BaMgAgGa2 (F222)

BaMgAgGa2 was derived from BaMgZnGa2 (I-4m2) by rearranging the Mg and Zn atoms into a pattern of space group F222, then replacing Zn by Ag.

How was it computed?
Structure relaxed by r2SCAN in the program VASP. Relaxed separately: PBEsol (VASP) and the machine-learned potential PET-OMat-S.

Computing times, on virtual CPUs of a shared Intel Xeon server
Method | k-points | One run
r2SCAN (VASP) | 6×6×6 | 10 min on 16 CPUs
PBEsol (VASP) | 6×6×6 | 2.9 min on 16 CPUs
PET-OMat-S | n/a | under 1 s on 1 CPU
One run is the wall time to compute the 15-atom cell from scratch, at fixed geometry with those k-points, plus any analysis of its bands, orbitals and charges, which differs between methods.

The density of states is a broadened average over interpolated bands, and can be 20% or more from the value at the Fermi level itself.

What does the calculation predict?
Property | Method and value
Formation energy (eV/atom) | r2SCAN gives −0.341, PBEsol gives −0.323, PET-OMat-S gives −0.304
Volume per atom (Å³) | r2SCAN gives 24.32, PBEsol gives 23.55, PET-OMat-S gives 25.09
Bulk modulus (GPa) | PET-OMat-S gives 40
Density of states within 0.4 eV of E_F (states/eV per atom) | r2SCAN gives 0.51, PBEsol gives 0.56

It has no band gap in r2SCAN.

What is known of its stability?
At 0 K, PET-OMat-S finds no imaginary vibration in a supercell of 60 atoms.

Where are the atoms?
{"space_group": "F222 (No. 22)", "abc_angstrom": [6.678, 10.817, 20.204], "angles": [90, 90, 90], "sites": [["Mg", "8h", 0.25, 0.25, 0.5823], ["Ag", "4c", 0.25, 0.25, 0.25], ["Ag", "8h", 0.25, 0.25, 0.0825], ["Mg", "4d", 0.25, 0.25, 0.75], ["Ga", "8f", 0, 0.1165, 0], ["Ga", "16k", 0.0106, 0.1178, 0.3333], ["Ba", "8g", 0, 0, 0.1663], ["Ba", "4b", 0, 0, 0.5]]}